Relaxed structures: MoF3

In MoF3, every F atom was replaced by Cl or Br. Each began in the structure of MoF3, and the atoms and the lattice relaxed within its symmetry.

MoF3 (R-3c), spin-polarized, not the ground state, relaxed in HSE06 (our DFT code):
{"group": "R-3c", "cell": {"a": 5.371, "c": 14.261}, "sites": [["F", "18e", 0, 0.3831, 0.25], ["Mo", "6b", 0, 0, 0]]}

MoF3 (R-3c), spin-polarized, not the ground state, relaxed in PBEsol (our DFT code):
{"group": "R-3c", "cell": {"a": 5.201, "c": 14.281}, "sites": [["F", "18e", 0, 0.3613, 0.75], ["Mo", "6b", 0, 0, 0]]}

MoF3 (R-3c), spin-polarized, not the ground state, relaxed in r2SCAN (our DFT code):
{"group": "R-3c", "cell": {"a": 5.147, "c": 14.479}, "sites": [["F", "18e", 0, 0.3535, 0.25], ["Mo", "6b", 0, 0, 0]]}

MoF3 (R-3c), spin-polarized, not the ground state, relaxed in LDA (GPAW) (doubtful: it relaxed to a cell whose proportions differ from the given one's by over 8%):
{"group": "R-3c", "cell": {"a": 4.954, "c": 14.223}, "sites": [["F", "18e", 0, 0.3398, 0.25], ["Mo", "6b", 0, 0, 0]]}

MoF3 (R-3c), spin-polarized, not the ground state, relaxed in mBEEF (VASP):
{"group": "R-3c", "cell": {"a": 5.253, "c": 14.405}, "sites": [["F", "18e", 0, 0.3645, 0.75], ["Mo", "6b", 0, 0, 0]]}

MoF3 (R-3c), spin-polarized, not the ground state, relaxed in r2SCAN+rVV10 (our DFT code) (doubtful: it relaxed to a cell whose proportions differ from the given one's by over 8%):
{"group": "R-3c", "cell": {"a": 5.039, "c": 14.513}, "sites": [["F", "18e", 0, 0.3414, 0.75], ["Mo", "6b", 0, 0, 0]]}

MoF3 (R-3c), spin-polarized, not the ground state, relaxed in PBE0 (our DFT code):
{"group": "R-3c", "cell": {"a": 5.373, "c": 14.263}, "sites": [["F", "18e", 0, 0.3834, 0.25], ["Mo", "6b", 0, 0, 0]]}

MoF3 (R-3c), spin-polarized, not the ground state, relaxed in BLYP (SIESTA):
{"group": "R-3c", "cell": {"a": 5.206, "c": 14.7}, "sites": [["F", "18e", 0, 0.349, 0.25], ["Mo", "6b", 0, 0, 0]]}

MoCl3 (R-3c), spin-polarized, not the ground state, relaxed in HSE06 (our DFT code):
{"group": "R-3c", "cell": {"a": 6.158, "c": 16.763}, "sites": [["Cl", "18e", 0, 0.343, 0.25], ["Mo", "6b", 0, 0, 0]]}

MoCl3 (R-3c), spin-polarized, not the ground state, relaxed in PBEsol (our DFT code):
{"group": "R-3c", "cell": {"a": 6.027, "c": 16.586}, "sites": [["Cl", "18e", 0, 0.3359, 0.75], ["Mo", "6b", 0, 0, 0]]}

MoCl3 (R-3c), spin-polarized, not the ground state, relaxed in r2SCAN (our DFT code):
{"group": "R-3c", "cell": {"a": 6.119, "c": 16.822}, "sites": [["Cl", "18e", 0, 0.3376, 0.75], ["Mo", "6b", 0, 0, 0]]}

MoCl3 (R-3c), spin-polarized, not the ground state, relaxed in LDA (GPAW) (doubtful):
{"group": "R-3c", "cell": {"a": 5.853, "c": 15.749}, "sites": [["Cl", "18e", 0, 0.3334, 0.25], ["Mo", "6b", 0, 0, 0]]}

MoCl3 (R-3c), spin-polarized, not the ground state, relaxed in mBEEF (VASP):
{"group": "R-3c", "cell": {"a": 6.207, "c": 16.874}, "sites": [["Cl", "18e", 0, 0.3457, 0.75], ["Mo", "6b", 0, 0, 0]]}

MoCl3 (R-3c), spin-polarized, not the ground state, relaxed in PBE0 (our DFT code):
{"group": "R-3c", "cell": {"a": 6.155, "c": 16.76}, "sites": [["Cl", "18e", 0, 0.3425, 0.75], ["Mo", "6b", 0, 0, 0]]}

MoBr3 (R-3c), spin-polarized, not the ground state, relaxed in HSE06 (our DFT code):
{"group": "R-3c", "cell": {"a": 6.518, "c": 17.72}, "sites": [["Br", "18e", 0, 0.3393, 0.75], ["Mo", "6b", 0, 0, 0]]}

MoBr3 (R-3c), spin-polarized, not the ground state, relaxed in PBEsol (our DFT code):
{"group": "R-3c", "cell": {"a": 6.373, "c": 17.529}, "sites": [["Br", "18e", 0, 0.332, 0.75], ["Mo", "6b", 0, 0, 0]]}

MoBr3 (R-3c), spin-polarized, not the ground state, relaxed in r2SCAN (our DFT code):
{"group": "R-3c", "cell": {"a": 6.495, "c": 17.808}, "sites": [["Br", "18e", 0, 0.3356, 0.25], ["Mo", "6b", 0, 0, 0]]}

MoBr3 (R-3c), spin-polarized, not the ground state, relaxed in LDA (GPAW) (doubtful):
{"group": "R-3c", "cell": {"a": 6.218, "c": 16.618}, "sites": [["Br", "18e", 0, 0.3296, 0.75], ["Mo", "6b", 0, 0, 0]]}

MoBr3 (R-3c), spin-polarized, not the ground state, relaxed in mBEEF (VASP):
{"group": "R-3c", "cell": {"a": 6.597, "c": 17.875}, "sites": [["Br", "18e", 0, 0.3444, 0.75], ["Mo", "6b", 0, 0, 0]]}

MoBr3 (R-3c), spin-polarized, not the ground state, relaxed in r2SCAN+rVV10 (our DFT code):
{"group": "R-3c", "cell": {"a": 6.421, "c": 17.711}, "sites": [["Br", "18e", 0, 0.3302, 0.25], ["Mo", "6b", 0, 0, 0]]}

MoBr3 (R-3c), spin-polarized, not the ground state, relaxed in PBE0 (our DFT code):
{"group": "R-3c", "cell": {"a": 6.513, "c": 17.72}, "sites": [["Br", "18e", 0, 0.3386, 0.75], ["Mo", "6b", 0, 0, 0]]}

MoBr3 (R-3c), spin-polarized, not the ground state, relaxed in BLYP (SIESTA) (doubtful):
{"group": "R-3c", "cell": {"a": 6.576, "c": 17.517}, "sites": [["Br", "18e", 0, 0.3402, 0.75], ["Mo", "6b", 0, 0, 0]]}
